Relaxed structures: C7H3IN4

Hydrostatic pressure was applied to C7H3IN4. The atoms and the lattice relaxed at each pressure.

C7H3IN4 (P21), relaxed in r2SCAN+D3(BJ):
{"group": "P2_1", "cell": {"a": 4.336, "b": 6.903, "c": 13.218, "beta": 97.3}, "sites": [["C", "2a", 0.011, 0.0603, 0.27], ["C", "2a", 0.0276, 0.3117, 0.8602], ["C", "2a", 0.0854, 0.987, 0.1765], ["C", "2a", 0.1736, 0.4569, 0.6725], ["C", "2a", 0.2178, 0.2085, 0.8019], ["C", "2a", 0.3811, 0.0328, 0.8095], ["C", "2a", 0.4003, 0.8973, 0.8891], ["H", "2a", 0.0263, 0.7534, 0.0683], ["H", "2a", 0.1008, 0.1993, 0.2977], ["H", "2a", 0.2333, 0.0712, 0.1331], ["I", "2a", 0.2995, 0.5524, 0.5351], ["N", "2a", 0.2838, 0.2821, 0.7102], ["N", "2a", 0.4142, 0.7853, 0.9547], ["N", "2a", 0.4698, 0.511, 0.2739], ["N", "2a", 0.476, 0.1588, 0.6659]]}

C7H3IN4 (P21), relaxed in rVV10:
{"group": "P2_1", "cell": {"a": 4.312, "b": 6.85, "c": 13.239, "beta": 97.33}, "sites": [["C", "2a", 0.0142, 0.064, 0.271], ["C", "2a", 0.0268, 0.3126, 0.8603], ["C", "2a", 0.0876, 0.9904, 0.1767], ["C", "2a", 0.1716, 0.4589, 0.6711], ["C", "2a", 0.2177, 0.2071, 0.8016], ["C", "2a", 0.3822, 0.0288, 0.8098], ["C", "2a", 0.4012, 0.8931, 0.8904], ["H", "2a", 0.0271, 0.7542, 0.0676], ["H", "2a", 0.1061, 0.2051, 0.2986], ["H", "2a", 0.2361, 0.0761, 0.1329], ["I", "2a", 0.2998, 0.5568, 0.5321], ["N", "2a", 0.2832, 0.2815, 0.7091], ["N", "2a", 0.4148, 0.7802, 0.9569], ["N", "2a", 0.4668, 0.5047, 0.274], ["N", "2a", 0.4787, 0.1545, 0.6646]]}

C7H3IN4 (P21), at 1.5 GPa, relaxed in r2SCAN+D3(BJ):
{"group": "P2_1", "cell": {"a": 4.159, "b": 6.713, "c": 13.002, "beta": 98.9}, "sites": [["C", "2a", 0.0906, 0.0027, 0.1788], ["C", "2a", 0.1651, 0.184, 0.1404], ["C", "2a", 0.26, 0.9301, 0.2736], ["C", "2a", 0.4134, 0.2936, 0.1984], ["C", "2a", 0.4323, 0.9765, 0.8111], ["C", "2a", 0.4964, 0.1127, 0.8931], ["C", "2a", 0.4994, 0.5406, 0.669], ["H", "2a", 0.0383, 0.2424, 0.0681], ["H", "2a", 0.1009, 0.4136, 0.8643], ["H", "2a", 0.1982, 0.7863, 0.3024], ["I", "2a", 0.236, 0.4475, 0.5297], ["N", "2a", 0.1918, 0.8515, 0.6652], ["N", "2a", 0.1991, 0.0033, 0.7273], ["N", "2a", 0.4283, 0.7211, 0.7086], ["N", "2a", 0.4473, 0.7262, 0.0395]]}

C7H3IN4 (P21), at 1.5 GPa, relaxed in rVV10:
{"group": "P2_1", "cell": {"a": 4.164, "b": 6.694, "c": 13.027, "beta": 98.92}, "sites": [["C", "2a", 0.088, 0.0011, 0.1786], ["C", "2a", 0.1638, 0.184, 0.1401], ["C", "2a", 0.2566, 0.9279, 0.2741], ["C", "2a", 0.4126, 0.2946, 0.1986], ["C", "2a", 0.4324, 0.979, 0.8113], ["C", "2a", 0.497, 0.1154, 0.894], ["C", "2a", 0.4989, 0.0387, 0.332], ["H", "2a", 0.0367, 0.2427, 0.0673], ["H", "2a", 0.1041, 0.4113, 0.8649], ["H", "2a", 0.1924, 0.7827, 0.3026], ["I", "2a", 0.2337, 0.4429, 0.5275], ["N", "2a", 0.1893, 0.8537, 0.6642], ["N", "2a", 0.1973, 0.0071, 0.7272], ["N", "2a", 0.4289, 0.721, 0.7078], ["N", "2a", 0.4465, 0.7299, 0.0381]]}

C7H3IN4 (P21), at 3 GPa, relaxed in r2SCAN+D3(BJ):
{"group": "P2_1", "cell": {"a": 4.048, "b": 6.581, "c": 12.827, "beta": 97.19}, "sites": [["C", "2a", 0.094, 0.9931, 0.1833], ["C", "2a", 0.1656, 0.1775, 0.1423], ["C", "2a", 0.2649, 0.9246, 0.2791], ["C", "2a", 0.4126, 0.2939, 0.1987], ["C", "2a", 0.4357, 0.9819, 0.8135], ["C", "2a", 0.496, 0.6175, 0.103], ["C", "2a", 0.4968, 0.5423, 0.6649], ["H", "2a", 0.0371, 0.2335, 0.0693], ["H", "2a", 0.0969, 0.3988, 0.8583], ["H", "2a", 0.2044, 0.7785, 0.3099], ["I", "2a", 0.2344, 0.4556, 0.5241], ["N", "2a", 0.1926, 0.8622, 0.666], ["N", "2a", 0.2026, 0.015, 0.7302], ["N", "2a", 0.428, 0.7254, 0.7072], ["N", "2a", 0.4365, 0.7323, 0.0349]]}

C7H3IN4 (P21), at 3 GPa, relaxed in rVV10:
{"group": "P2_1", "cell": {"a": 4.062, "b": 6.591, "c": 12.843, "beta": 97.34}, "sites": [["C", "2a", 0.0905, 0.9935, 0.1816], ["C", "2a", 0.1639, 0.1792, 0.1412], ["C", "2a", 0.2608, 0.9229, 0.2778], ["C", "2a", 0.4118, 0.2951, 0.1986], ["C", "2a", 0.4355, 0.9837, 0.8132], ["C", "2a", 0.4967, 0.6198, 0.1028], ["C", "2a", 0.4988, 0.5394, 0.6652], ["H", "2a", 0.0351, 0.2366, 0.0679], ["H", "2a", 0.1015, 0.3999, 0.8609], ["H", "2a", 0.1979, 0.7756, 0.3077], ["I", "2a", 0.232, 0.4479, 0.5235], ["N", "2a", 0.1904, 0.862, 0.6647], ["N", "2a", 0.2005, 0.0167, 0.7292], ["N", "2a", 0.4288, 0.7241, 0.7069], ["N", "2a", 0.4369, 0.7356, 0.0344]]}

C7H3IN4 (P21), at 4.5 GPa, relaxed in r2SCAN+D3(BJ):
{"group": "P2_1", "cell": {"a": 3.95, "b": 6.49, "c": 12.74, "beta": 96.03}, "sites": [["C", "2a", 0.097, 0.9852, 0.1868], ["C", "2a", 0.1666, 0.1713, 0.1435], ["C", "2a", 0.2694, 0.9209, 0.2832], ["C", "2a", 0.4127, 0.2936, 0.1985], ["C", "2a", 0.4379, 0.9854, 0.8157], ["C", "2a", 0.4909, 0.6204, 0.0998], ["C", "2a", 0.4941, 0.5448, 0.662], ["H", "2a", 0.0364, 0.2246, 0.0701], ["H", "2a", 0.094, 0.3865, 0.8535], ["H", "2a", 0.2101, 0.7736, 0.3157], ["I", "2a", 0.2331, 0.4639, 0.5202], ["N", "2a", 0.1929, 0.8716, 0.6668], ["N", "2a", 0.2051, 0.0244, 0.7326], ["N", "2a", 0.4272, 0.7292, 0.7065], ["N", "2a", 0.4293, 0.7368, 0.0318]]}

C7H3IN4 (P21), at 4.5 GPa, relaxed in rVV10:
{"group": "P2_1", "cell": {"a": 3.942, "b": 6.515, "c": 12.821, "beta": 96.02}, "sites": [["C", "2a", 0.098, 0.9832, 0.1867], ["C", "2a", 0.1674, 0.1698, 0.1432], ["C", "2a", 0.2698, 0.9202, 0.2836], ["C", "2a", 0.4127, 0.2939, 0.1984], ["C", "2a", 0.4387, 0.9864, 0.8163], ["C", "2a", 0.4897, 0.6205, 0.0988], ["C", "2a", 0.4938, 0.5453, 0.6613], ["H", "2a", 0.0368, 0.222, 0.0695], ["H", "2a", 0.0927, 0.3834, 0.8538], ["H", "2a", 0.2098, 0.7723, 0.316], ["I", "2a", 0.2299, 0.4637, 0.5184], ["N", "2a", 0.1917, 0.8755, 0.6662], ["N", "2a", 0.2052, 0.0282, 0.7331], ["N", "2a", 0.4271, 0.7301, 0.706], ["N", "2a", 0.4279, 0.7376, 0.0307]]}
